Relaxed structures: NbW3

Shear strain was applied to NbW3 between [100] and [001]. The strain is the decrease of the right angle between them, in hundredths of a radian. Indices refer to the conventional cell of the ordered crystal (P4/mmm). On the cubic axes of the simpler crystal in which Nb and W aren't told apart, [001] is of the type <100> and [100] is of the type <110>. Only the atoms relaxed in the strained cells.

NbW3 (P4/mmm), +1.5% shear strain between [100] and [001], relaxed in PBEsol (Quantum ESPRESSO):
{"group": "P2/m", "cell": {"a": 3.177, "b": 4.492, "c": 4.492, "beta": 90.86}, "sites": [["Nb", "1d", 0.5, 0, 0], ["W", "1b", 0, 0.5, 0], ["W", "1c", 0, 0, 0.5], ["W", "1h", 0.5, 0.5, 0.5]]}

NbW3 (P4/mmm), +3% shear strain between [100] and [001], relaxed in PBEsol (Quantum ESPRESSO):
{"group": "P2/m", "cell": {"a": 3.177, "b": 4.492, "c": 4.492, "beta": 91.72}, "sites": [["Nb", "1d", 0.5, 0, 0], ["W", "1b", 0, 0.5, 0], ["W", "1c", 0, 0, 0.5], ["W", "1h", 0.5, 0.5, 0.5]]}

NbW3 (P4/mmm), +4.5% shear strain between [100] and [001], relaxed in PBEsol (Quantum ESPRESSO):
{"group": "P2/m", "cell": {"a": 3.178, "b": 4.492, "c": 4.493, "beta": 92.58}, "sites": [["Nb", "1d", 0.5, 0, 0], ["W", "1b", 0, 0.5, 0], ["W", "1c", 0, 0, 0.5], ["W", "1h", 0.5, 0.5, 0.5]]}
